Orthorhombic Mg2Zn3S4Se from first principles

Mg2Zn3S4Se was built from Cd2Zn3S4Se (Imm2; itself made from Zn5S4Se by substitution) by replacing Cd by Mg.

How was it computed?
Our DFT code relaxed the cell in r2SCAN, with our DFT code's soft PAW datasets, plane waves to 500 eV, Gaussian smearing of 0.02 eV. That geometry also served for the hybrid HSE06 (VASP).

Computing times, on virtual CPUs of a shared AMD EPYC server
Method | k-points | One run
r2SCAN (our DFT code) | 6×6×6 | 93 s on 1 CPU
rMS-RPBEl (VASP) | 6×6×6 | not given
r2SCAN+rVV10 (our DFT code) | 6×6×6 | 44 s on 1 CPU
DD-RSH-CAM (our DFT code) | 4×4×4 | 80 s on 2 CPUs
HSE06 (VASP) | 4×4×4 | not given
One run is the wall time to compute the 10-atom cell from scratch, at fixed geometry with those k-points, plus any analysis of its bands, orbitals and charges, which differs between methods. One run of DD-RSH-CAM (our DFT code) leaves out the run for its permittivity.

The formation energy's elemental references include the S8 molecule. For the thermal conductivity, force constants were fitted to randomly displaced supercells, with k-meshes of their own, for the phonons' Boltzmann equation with three-phonon, four-phonon and isotope scattering. The crystal is perfect, ordered and at its 0 K volume, and conduction and scattering by electrons are left out. With r2SCAN or PBEsol, half of about 90 measured crystals came within a fifth and nine in ten within a factor of 2, not counting the softest and most anharmonic, for which no value is given. A random alloy can conduct several times less than an ordered one, and tens of times less if its masses differ widely. A learned potential lacks long-range dipole forces, and is typically 10 to 25% from DFT.

Where are the atoms?
Orthorhombic, Imm2 (No. 44), with a = 3.916 Å, b = 3.927 Å, c = 27.852 Å
S 2b (1/2, 0, 0.3533), 2b (0, 1/2, 0.4470), 2b (0, 1/2, 0.0508), 2b (1/2, 0, 0.1448)
Zn 2a (0, 0, 0.3064), 2a (0, 0, 0.8999), 2a (0, 0, 0.0976)
Se 2b (0, 1/2, 0.2545)
Mg 2a (0, 0, 0.6968), 2a (0, 0, 0.4987)

What does the calculation predict?
Band gap (eV): r2SCAN gives 2.80, HSE06 gives 3.37
Formation energy (eV/atom): r2SCAN gives −1.210
Volume per atom (Å³): r2SCAN gives 21.42
Mean lattice thermal conductivity at 300 K (W/(m K)): r2SCAN gives 12.15

In r2SCAN the gap is direct; the valence edge is mainly Se p and S p; the conduction edge is mainly Zn s and S s. Local-orbital rev-vdW-DF2 in the program CP2K has no result, as it failed a test of convergence.

What is known of its stability?
At 0 K, r2SCAN finds no imaginary vibration at the zone centre.